ZnIn3Al6 (P1)

This crystal was derived from Zn2Al3 (C2/m; itself made from Al by substitution) by replacing 75% of the Zn by In in an ordered pattern.

How was it computed?
VASP relaxed the cell in PBEsol, with PBE PAW potentials (Al, Zn, In_d), a 450 eV cutoff, Gaussian smearing of 0.1 eV. A copy was also relaxed with the machine-learned potential MACE-MPA-0.

Computing times, on virtual CPUs of a shared server
Method | k-points | One run
PBEsol (VASP) | 7×6×6 | 4.6 min on 2 CPUs
MACE-MPA-0 | n/a | under 1 s on 1 CPU
One run is the wall time to compute the 10-atom cell from scratch, at fixed geometry with those k-points, plus any analysis of its bands, orbitals and charges, which differs between methods.

An atom moved by 0.8 Å as the cell relaxed, so its bonds may not be those that it was built with. The cell's proportions changed by 48% as it relaxed. The density of states is a broadened average over interpolated bands, and can be 20% or more from the value at the Fermi level itself. In a related crystal, the density of states within 0.4 eV of E_F still moved on a denser k-mesh. The k-mesh alone changes the proportions of a cell here by 5.3%, so axial ratios and single lattice constants are uncertain by about that much.

Where are the atoms?
Triclinic, P1 (No. 1), with a = 5.613 Å, b = 6.224 Å, c = 6.419 Å, α = 84.4°, β = 65.2°, γ = 77.1°
Al (0.162, 0.679, 0.814), (0.647, 0.674, 0.862), (0.853, 0.390, 0.118), (0.337, 0.389, 0.140), (0.229, 0.009, 0.041), (0.716, 0.008, 0.068)
In (0.157, 0.123, 0.575), (0.594, 0.283, 0.625), (0.887, 0.747, 0.400)
Zn (0.418, 0.699, 0.357)

What does the calculation predict?
Property | PBEsol | MACE-MPA-0
Formation energy (eV/atom) | 0.110 | 0.104
Volume per atom (Å³) | 19.84 | 20.36
Bulk modulus (GPa) | n/a | 47
Density of states within 0.4 eV of E_F (states/eV per atom) | 0.40 | n/a

It has no band gap in PBEsol.

What is known of its stability?
At 0 K, MACE-MPA-0 finds no imaginary vibration in a supercell of 80 atoms. In PBEsol it is unstable against its elements.